Relaxed structures: NbN

In NbN, every N atom was replaced by C, P or As. Each began in the structure of NbN, and the atoms and the lattice relaxed within its symmetry.

NbN (Fm-3m), unstable to distortion according to a learned potential, relaxed in r2SCAN+rVV10 (VASP):
{"group": "Fm-3m", "cell": {"a": 4.404}, "sites": [["N", "4a", 0, 0, 0], ["Nb", "4b", 0, 0, 0.5]]}

NbP (Fm-3m), unstable to distortion according to a learned potential, relaxed in revPBE (GPAW):
{"group": "Fm-3m", "cell": {"a": 5.088}, "sites": [["Nb", "4b", 0, 0, 0.5], ["P", "4a", 0, 0, 0]]}

NbP (Fm-3m), unstable to distortion according to a learned potential, relaxed in r2SCAN+rVV10 (VASP):
{"group": "Fm-3m", "cell": {"a": 5.054}, "sites": [["Nb", "4b", 0, 0, 0.5], ["P", "4a", 0, 0, 0]]}

NbP (Fm-3m), unstable to distortion according to a learned potential, relaxed in PBE (CP2K):
{"group": "Fm-3m", "cell": {"a": 5.079}, "sites": [["Nb", "4b", 0, 0, 0.5], ["P", "4a", 0, 0, 0]]}

NbAs (Fm-3m), unstable to distortion according to a learned potential, relaxed in revPBE (GPAW):
{"group": "Fm-3m", "cell": {"a": 5.292}, "sites": [["As", "4a", 0, 0, 0], ["Nb", "4b", 0, 0, 0.5]]}

NbAs (Fm-3m), unstable to distortion according to a learned potential, relaxed in r2SCAN+rVV10 (VASP):
{"group": "Fm-3m", "cell": {"a": 5.247}, "sites": [["As", "4a", 0, 0, 0], ["Nb", "4b", 0, 0, 0.5]]}

NbAs (Fm-3m), unstable to distortion according to a learned potential, relaxed in PBE (CP2K):
{"group": "Fm-3m", "cell": {"a": 5.286}, "sites": [["As", "4a", 0, 0, 0], ["Nb", "4b", 0, 0, 0.5]]}

NbC (Fm-3m), held on the lattice of NbN, relaxed in revPBE (GPAW):
{"group": "Fm-3m", "cell": {"a": 4.425}, "sites": [["C", "4a", 0, 0, 0], ["Nb", "4b", 0, 0, 0.5]]}

NbC (Fm-3m), held on the lattice of NbN, relaxed in r2SCAN+rVV10 (VASP):
{"group": "Fm-3m", "cell": {"a": 4.404}, "sites": [["C", "4a", 0, 0, 0], ["Nb", "4b", 0, 0, 0.5]]}

NbC (Fm-3m), held on the lattice of NbN, relaxed in PBE (CP2K):
{"group": "Fm-3m", "cell": {"a": 4.435}, "sites": [["C", "4a", 0, 0, 0], ["Nb", "4b", 0, 0, 0.5]]}
